PbGe3STe2Se (Cm)

This crystal was derived from SnGe3SSe3 (Cm; itself made from GeSe by substitution) by replacing Sn by Pb, then replacing 66.7% of the Se by Te in an ordered pattern.

The geometry is from PBEsol (our DFT code, 420 eV cutoff) under symmetry constraints. Single-point runs followed with the hybrid HSE06 (VASP). Values from the machine-learned potential PET-OMat-S and r2SCAN (GPAW) follow a separate relaxation.

Computing times, on virtual CPUs of a shared AMD EPYC server
Method | k-points | One run
PBEsol (our DFT code) | 7×7×4 | 74 s on 1 CPU
r2SCAN (GPAW) | 7×7×4 | not given
MGGAC (VASP) | 7×7×4 | not given
HISS (our DFT code) | 4×4×2 | 94 s on 1 CPU
HSE06 (VASP) | 4×4×2 | not given
PET-OMat-S | n/a | under 1 s on 1 CPU
One run is the wall time to compute the 8-atom cell from scratch, at fixed geometry with those k-points, plus any analysis of its bands, orbitals and charges, which differs between methods.

Spin-orbit coupling is left out of the properties listed below, though the crystal holds Pb and Te. The formation energy's elemental references include the S8 molecule.

The crystal is monoclinic (Cm). Its primitive cell in fractional coordinates:
a, b, c = 7.322, 7.322, 6.998 Å; α, β, γ = 97.33°, 97.33°, 32.47°
S 0.6213 0.6213 0.8599
Ge 0.003 0.003 0.9903
Ge 0.4904 0.4904 0.5029
Ge 0.2228 0.2228 0.7594
Te 0.1275 0.1275 0.393
Te 0.872 0.872 0.6478
Se 0.4102 0.4102 0.1412
Pb 0.7528 0.7528 0.2055

Property | PBEsol | HSE06 | PET-OMat-S | r2SCAN
Band gap (eV) | 0.36 | 0.73 | n/a | 0.68
Formation energy (eV/atom) | −0.207 | n/a | −0.204 | −0.185
Volume per atom (Å³) | 24.95 | n/a | 27.41 | 26.91
Bulk modulus (GPa) | n/a | n/a | 30 | n/a
Harmonic-mean electron mass (m_e) | 0.224 | n/a | n/a | 0.218

In PBEsol the gap is indirect; the conduction edge is mainly Ge p and Pb p.

The polar vibrations of monochalcogenides of Ge, Sn or Pb are sensitive to the pseudopotential, the basis and, with a narrow gap or none, the k-mesh. Under one functional, two programs can differ on them by tens of cm⁻¹, and even on whether the cell is stable, so a difference between methods needn't come from the functional. At 0 K, PBEsol finds it unstable, with imaginary vibration at the zone centre (down to 78i cm⁻¹).